Magnetic moments of SrCrGa3 (P21/m)

The starting structure is that of SrPdGa3 (Cmcm), with Pd replaced by Cr.

Method
VASP relaxed the atoms and the lattice in PBE, with PBE PAW potentials (Cr_pv, Ga_d, Sr_sv), a 520 eV cutoff, Gaussian smearing of 0.1 eV and 5×4×3 k-points along the computed cell's own vectors. The spins are collinear and spin–orbit coupling is left out, so no moment has an orbital part. An atom's moment is the part within a sphere round it, so the atoms' moments needn't add up to the cell's. In a test, such moments on V to Ni lay typically 0.2 to 0.4 μB from measured ordered moments. In a test, a search of spin orders like the one below ended with antiparallel spins for three in four known antiferromagnets, and with parallel ones for seven in eight ferromagnets.

Computing times, on virtual CPUs of a shared Intel Xeon server
Method | k-points | Work | Runs | Total CPU time
PBE (VASP) | 5×4×3 | 1 cell of 20 atoms, relaxed | 12 | 12 h
A total includes any relaxation, mostly from another method's geometry, and further runs for band edges, spin states, other properties or references, whose cells and meshes can differ.

The PBE formation energy is against the pure elements, each relaxed by the same method, and has no fitted corrections. In a test on known compounds, such values lay typically 0.05 eV per atom from measured enthalpies, and over 0.18 in one case of ten. It doesn't show whether the crystal is stable against other compounds.

Structure
The crystal is monoclinic (P21/m). Its 20-atom cell in JSON:
{"lattice_angstrom": [[0.0, 0.0, 6.1059], [3.256, -5.2901, 0.0], [9.9661, 5.4134, 0.0]], "species": ["Cr", "Cr", "Cr", "Cr", "Ga", "Ga", "Ga", "Ga", "Ga", "Ga", "Ga", "Ga", "Ga", "Ga", "Ga", "Ga", "Sr", "Sr", "Sr", "Sr"], "fractional": [[0.75, 0.8694, 0.0432], [0.25, 0.6306, 0.4568], [0.75, 0.3694, 0.5432], [0.25, 0.1306, 0.9568], [0.75, 0.495, 0.1632], [0.25, 0.005, 0.3368], [0.9951, 0.3583, 0.352], [0.5049, 0.3583, 0.352], [0.0049, 0.1417, 0.148], [0.4951, 0.1417, 0.148], [0.75, 0.995, 0.6632], [0.25, 0.505, 0.8368], [0.9951, 0.8583, 0.852], [0.5049, 0.8583, 0.852], [0.0049, 0.6417, 0.648], [0.4951, 0.6417, 0.648], [0.75, 0.8561, 0.3806], [0.25, 0.6439, 0.1194], [0.75, 0.3561, 0.8806], [0.25, 0.1439, 0.6194]]}

Spin moments in μB, in the same order of atoms:
PBE: 3.38 −3.38 −3.38 3.38 −0.04 0.04 0.05 0.05 −0.05 −0.05 0.04 −0.04 −0.05 −0.05 0.05 0.05 −0.01 0.01 0.01 −0.01

Results
Property | Method and value
Net spin moment of the 20-atom cell | PBE gives 0.00 μB
Formation energy | PBE gives −0.171 eV/atom
Volume | PBE gives 21.48 Å³ per atom

In PBE the state given has antiparallel spins that cancel, and no gap or one of under 0.1 eV. Its spins started with sizes of 3 μB on Cr. The cell was doubled to hold this order. The crystal was first relaxed from a start with parallel spins, and two other patterns of signs were then tried at that geometry. The lower lay 31 meV per atom of Cr below the first state, so it was relaxed in its turn and is the one given. The first had parallel spins, with a net moment of 15.04 μB for this cell. An order that wasn't tried may lie lower. The relaxation kept the symmetry of the atoms and their starting spins. Any distortions of under 0.02 Å were then averaged out. The crystal started in the space group Cmcm and ended in P21/m. That change may belong to this one state at 0 K, and need not be seen in a sample.